Trigonal Hf2S3Te from first principles

Hf2S3Te was built from Mo2S3Te (P3m1; itself made from MoS2 by substitution) by replacing Mo by Hf.

Method
Structure relaxed by rVV10 in a DFT program.

Computing times, on virtual CPUs of a shared Intel Xeon (Granite Rapids) server
Method | k-points | One run
rVV10 | 13×13×3 | 2.3 min on 1 CPU
One run is the wall time to compute the 6-atom cell from scratch, at fixed geometry with those k-points, plus any analysis of its bands, orbitals and charges, which differs between methods.

The density of states is a broadened average over interpolated bands, and can be 20% or more from the value at the Fermi level itself. The formation energy's elemental references include the S8 molecule. The geometry comes from the rVV10 functional, which tends to make lattice constants too large, by up to about 3%.

Properties
Property | rVV10
Formation energy (eV/atom) | −1.252
Volume per atom (Å³) | 24.45
Density of states at E_F (states/eV per atom) | 0.40

It has no band gap in rVV10, and the states at the Fermi level are mainly Hf d and Te p.

Structure
The crystal is trigonal (P3m1). Its primitive cell in JSON:
{"lattice_angstrom": [[1.8157, 0.0, 3.1449], [1.8157, 0.0, -3.1449], [0.0, 12.8456, 0.0]], "species": ["S", "S", "S", "Hf", "Hf", "Te"], "fractional": [[0.0, 0.0, 0.3878], [0.6667, 0.3333, 0.619], [0.6667, 0.3333, 0.8617], [0.0, 0.0, 0.74], [0.6667, 0.3333, 0.2766], [0.0, 0.0, 0.1148]]}